Relaxed structures: Pb4S3Se

In Pb4S3Se, a fraction x of the Pb atoms was replaced by Sn. Every composition used one cell of 8 atoms with 4 of these sites, and the atoms and the lattice relaxed.

Pb4S3Se (Pmmm), relaxed in LDA (VASP):
{"group": "Pmmm", "cell": {"a": 4.165, "b": 5.92, "c": 8.34}, "sites": [["Pb", "1a", 0, 0, 0], ["Pb", "1c", 0, 0, 0.5], ["Pb", "2t", 0.5, 0.5, 0.2576], ["S", "1g", 0, 0.5, 0.5], ["S", "2s", 0.5, 0, 0.2509], ["Se", "1e", 0, 0.5, 0]]}

Pb4S3Se (Pmmm), relaxed in MS-PBEl (VASP):
{"group": "Pmmm", "cell": {"a": 4.268, "b": 6.066, "c": 8.541}, "sites": [["Pb", "1a", 0, 0, 0], ["Pb", "1c", 0, 0, 0.5], ["Pb", "2t", 0.5, 0.5, 0.2571], ["S", "1g", 0, 0.5, 0.5], ["S", "2s", 0.5, 0, 0.2511], ["Se", "1e", 0, 0.5, 0]]}

Pb4S3Se (Pmmm), relaxed in r2SCAN+SOC (our DFT code):
{"group": "Pmmm", "cell": {"a": 4.248, "b": 6.034, "c": 8.499}, "sites": [["Pb", "1a", 0, 0, 0], ["Pb", "1c", 0, 0, 0.5], ["Pb", "2t", 0.5, 0.5, 0.2575], ["S", "1g", 0, 0.5, 0.5], ["S", "2s", 0.5, 0, 0.2512], ["Se", "1e", 0, 0.5, 0]]}

Pb4S3Se (Pmmm), relaxed in HISS+SOC (our DFT code):
{"group": "Pmmm", "cell": {"a": 4.232, "b": 5.981, "c": 8.47}, "sites": [["Pb", "1a", 0, 0, 0], ["Pb", "1c", 0, 0, 0.5], ["Pb", "2t", 0.5, 0.5, 0.2576], ["S", "1g", 0, 0.5, 0.5], ["S", "2s", 0.5, 0, 0.2516], ["Se", "1e", 0, 0.5, 0]]}

Pb4S3Se (Pmmm), relaxed in WC (SIESTA):
{"group": "Pmmm", "cell": {"a": 4.23, "b": 6.009, "c": 8.466}, "sites": [["Pb", "1a", 0, 0, 0], ["Pb", "1c", 0, 0, 0.5], ["Pb", "2t", 0.5, 0.5, 0.2579], ["S", "1g", 0, 0.5, 0.5], ["S", "2s", 0.5, 0, 0.251], ["Se", "1e", 0, 0.5, 0]]}

SnPb3S3Se (Pmmm), relaxed in PBEsol (our DFT code):
{"group": "Pmmm", "cell": {"a": 4.175, "b": 5.923, "c": 8.358}, "sites": [["Pb", "1c", 0, 0, 0.5], ["Pb", "2t", 0.5, 0.5, 0.2568], ["S", "1g", 0, 0.5, 0.5], ["S", "2s", 0.5, 0, 0.2436], ["Se", "1e", 0, 0.5, 0], ["Sn", "1a", 0, 0, 0]]}

SnPb3S3Se (Pmmm), relaxed in r2SCAN+SOC (our DFT code):
{"group": "Pmmm", "cell": {"a": 4.218, "b": 5.984, "c": 8.444}, "sites": [["Pb", "1c", 0, 0, 0.5], ["Pb", "2t", 0.5, 0.5, 0.2566], ["S", "1g", 0, 0.5, 0.5], ["S", "2s", 0.5, 0, 0.2429], ["Se", "1e", 0, 0.5, 0], ["Sn", "1a", 0, 0, 0]]}

SnPb3S3Se (Pmmm), relaxed in HISS+SOC (our DFT code):
{"group": "Pmmm", "cell": {"a": 4.211, "b": 5.945, "c": 8.418}, "sites": [["Pb", "1c", 0, 0, 0.5], ["Pb", "2t", 0.5, 0.5, 0.2563], ["S", "1g", 0, 0.5, 0.5], ["S", "2s", 0.5, 0, 0.2449], ["Se", "1e", 0, 0.5, 0], ["Sn", "1a", 0, 0, 0]]}

SnPb3S3Se (Pmmm), relaxed in WC (SIESTA):
{"group": "Pmmm", "cell": {"a": 4.202, "b": 5.963, "c": 8.417}, "sites": [["Pb", "1c", 0, 0, 0.5], ["Pb", "2t", 0.5, 0.5, 0.2572], ["S", "1g", 0, 0.5, 0.5], ["S", "2s", 0.5, 0, 0.244], ["Se", "1e", 0, 0.5, 0], ["Sn", "1a", 0, 0, 0]]}

Sn2Pb2S3Se (Pmmm), unstable to distortion according to a learned potential, relaxed in PBEsol (our DFT code):
{"group": "Pmmm", "cell": {"a": 4.152, "b": 5.89, "c": 8.309}, "sites": [["Pb", "2t", 0.5, 0.5, 0.2579], ["S", "1g", 0, 0.5, 0.5], ["S", "2s", 0.5, 0, 0.2506], ["Se", "1e", 0, 0.5, 0], ["Sn", "1a", 0, 0, 0], ["Sn", "1c", 0, 0, 0.5]]}

Sn2Pb2S3Se (Pmmm), unstable to distortion according to a learned potential, relaxed in LDA (VASP):
{"group": "Pmmm", "cell": {"a": 4.116, "b": 5.84, "c": 8.235}, "sites": [["Pb", "2t", 0.5, 0.5, 0.2578], ["S", "1g", 0, 0.5, 0.5], ["S", "2s", 0.5, 0, 0.2506], ["Se", "1e", 0, 0.5, 0], ["Sn", "1a", 0, 0, 0], ["Sn", "1c", 0, 0, 0.5]]}

Sn2Pb2S3Se (Pmmm), unstable to distortion according to a learned potential, relaxed in MS-PBEl (VASP):
{"group": "Pmmm", "cell": {"a": 4.214, "b": 5.975, "c": 8.431}, "sites": [["Pb", "2t", 0.5, 0.5, 0.2573], ["S", "1g", 0, 0.5, 0.5], ["S", "2s", 0.5, 0, 0.2508], ["Se", "1e", 0, 0.5, 0], ["Sn", "1a", 0, 0, 0], ["Sn", "1c", 0, 0, 0.5]]}

Sn2Pb2S3Se (Pmmm), unstable to distortion according to a learned potential, relaxed in r2SCAN+SOC (our DFT code):
{"group": "Pmmm", "cell": {"a": 4.196, "b": 5.954, "c": 8.395}, "sites": [["Pb", "2t", 0.5, 0.5, 0.2577], ["S", "1g", 0, 0.5, 0.5], ["S", "2s", 0.5, 0, 0.2509], ["Se", "1e", 0, 0.5, 0], ["Sn", "1a", 0, 0, 0], ["Sn", "1c", 0, 0, 0.5]]}

Sn2Pb2S3Se (Pmmm), unstable to distortion according to a learned potential, relaxed in HISS+SOC (our DFT code):
{"group": "Pmmm", "cell": {"a": 4.187, "b": 5.916, "c": 8.384}, "sites": [["Pb", "2t", 0.5, 0.5, 0.2576], ["S", "1g", 0, 0.5, 0.5], ["S", "2s", 0.5, 0, 0.2514], ["Se", "1e", 0, 0.5, 0], ["Sn", "1a", 0, 0, 0], ["Sn", "1c", 0, 0, 0.5]]}

Sn2Pb2S3Se (Pmmm), unstable to distortion according to a learned potential, relaxed in WC (SIESTA):
{"group": "Pmmm", "cell": {"a": 4.181, "b": 5.932, "c": 8.369}, "sites": [["Pb", "2t", 0.5, 0.5, 0.2581], ["S", "1g", 0, 0.5, 0.5], ["S", "2s", 0.5, 0, 0.2506], ["Se", "1e", 0, 0.5, 0], ["Sn", "1a", 0, 0, 0], ["Sn", "1c", 0, 0, 0.5]]}

Sn3PbS3Se (Pmmm), relaxed in PBEsol (our DFT code):
{"group": "Pmmm", "cell": {"a": 4.112, "b": 5.847, "c": 8.23}, "sites": [["Pb", "1c", 0, 0, 0.5], ["S", "1g", 0, 0.5, 0.5], ["S", "2s", 0.5, 0, 0.2436], ["Se", "1e", 0, 0.5, 0], ["Sn", "1a", 0, 0, 0], ["Sn", "2t", 0.5, 0.5, 0.2569]]}

Sn3PbS3Se (Pmmm), relaxed in r2SCAN+SOC (our DFT code):
{"group": "Pmmm", "cell": {"a": 4.157, "b": 5.909, "c": 8.319}, "sites": [["Pb", "1c", 0, 0, 0.5], ["S", "1g", 0, 0.5, 0.5], ["S", "2s", 0.5, 0, 0.2428], ["Se", "1e", 0, 0.5, 0], ["Sn", "1a", 0, 0, 0], ["Sn", "2t", 0.5, 0.5, 0.2567]]}

Sn3PbS3Se (Pmmm), relaxed in HISS+SOC (our DFT code):
{"group": "Pmmm", "cell": {"a": 4.156, "b": 5.884, "c": 8.316}, "sites": [["Pb", "1c", 0, 0, 0.5], ["S", "1g", 0, 0.5, 0.5], ["S", "2s", 0.5, 0, 0.2446], ["Se", "1e", 0, 0.5, 0], ["Sn", "1a", 0, 0, 0], ["Sn", "2t", 0.5, 0.5, 0.2564]]}

Sn3PbS3Se (Pmmm), relaxed in WC (SIESTA):
{"group": "Pmmm", "cell": {"a": 4.145, "b": 5.891, "c": 8.298}, "sites": [["Pb", "1c", 0, 0, 0.5], ["S", "1g", 0, 0.5, 0.5], ["S", "2s", 0.5, 0, 0.2441], ["Se", "1e", 0, 0.5, 0], ["Sn", "1a", 0, 0, 0], ["Sn", "2t", 0.5, 0.5, 0.2575]]}

Sn4S3Se (Pmmm), unstable to distortion according to a learned potential, relaxed in r2SCAN (our DFT code):
{"group": "Pmmm", "cell": {"a": 4.134, "b": 5.877, "c": 8.268}, "sites": [["S", "1g", 0, 0.5, 0.5], ["S", "2s", 0.5, 0, 0.251], ["Se", "1e", 0, 0.5, 0], ["Sn", "1a", 0, 0, 0], ["Sn", "1c", 0, 0, 0.5], ["Sn", "2t", 0.5, 0.5, 0.2579]]}

Sn4S3Se (Pmmm), unstable to distortion according to a learned potential, relaxed in PBEsol (our DFT code):
{"group": "Pmmm", "cell": {"a": 4.086, "b": 5.809, "c": 8.17}, "sites": [["S", "1g", 0, 0.5, 0.5], ["S", "2s", 0.5, 0, 0.2508], ["Se", "1e", 0, 0.5, 0], ["Sn", "1a", 0, 0, 0], ["Sn", "1c", 0, 0, 0.5], ["Sn", "2t", 0.5, 0.5, 0.2582]]}

Sn4S3Se (Pmmm), unstable to distortion according to a learned potential, relaxed in LDA (VASP):
{"group": "Pmmm", "cell": {"a": 4.055, "b": 5.765, "c": 8.111}, "sites": [["S", "1g", 0, 0.5, 0.5], ["S", "2s", 0.5, 0, 0.2507], ["Se", "1e", 0, 0.5, 0], ["Sn", "1a", 0, 0, 0], ["Sn", "1c", 0, 0, 0.5], ["Sn", "2t", 0.5, 0.5, 0.2581]]}

Sn4S3Se (Pmmm), unstable to distortion according to a learned potential, relaxed in MS-PBEl (VASP):
{"group": "Pmmm", "cell": {"a": 4.139, "b": 5.898, "c": 8.302}, "sites": [["S", "1g", 0, 0.5, 0.5], ["S", "2s", 0.5, 0, 0.2509], ["Se", "1e", 0, 0.5, 0], ["Sn", "1a", 0, 0, 0], ["Sn", "1c", 0, 0, 0.5], ["Sn", "2t", 0.5, 0.5, 0.2574]]}

Sn4S3Se (Pmmm), unstable to distortion according to a learned potential, relaxed in r2SCAN+SOC (our DFT code):
{"group": "Pmmm", "cell": {"a": 4.132, "b": 5.875, "c": 8.265}, "sites": [["S", "1g", 0, 0.5, 0.5], ["S", "2s", 0.5, 0, 0.251], ["Se", "1e", 0, 0.5, 0], ["Sn", "1a", 0, 0, 0], ["Sn", "1c", 0, 0, 0.5], ["Sn", "2t", 0.5, 0.5, 0.2579]]}

Sn4S3Se (Pmmm), unstable to distortion according to a learned potential, relaxed in HISS+SOC (our DFT code):
{"group": "Pmmm", "cell": {"a": 4.134, "b": 5.854, "c": 8.271}, "sites": [["S", "1g", 0, 0.5, 0.5], ["S", "2s", 0.5, 0, 0.2514], ["Se", "1e", 0, 0.5, 0], ["Sn", "1a", 0, 0, 0], ["Sn", "1c", 0, 0, 0.5], ["Sn", "2t", 0.5, 0.5, 0.2578]]}

Sn4S3Se (Pmmm), unstable to distortion according to a learned potential, relaxed in WC (SIESTA):
{"group": "Pmmm", "cell": {"a": 4.12, "b": 5.857, "c": 8.242}, "sites": [["S", "1g", 0, 0.5, 0.5], ["S", "2s", 0.5, 0, 0.2508], ["Se", "1e", 0, 0.5, 0], ["Sn", "1a", 0, 0, 0], ["Sn", "1c", 0, 0, 0.5], ["Sn", "2t", 0.5, 0.5, 0.2587]]}
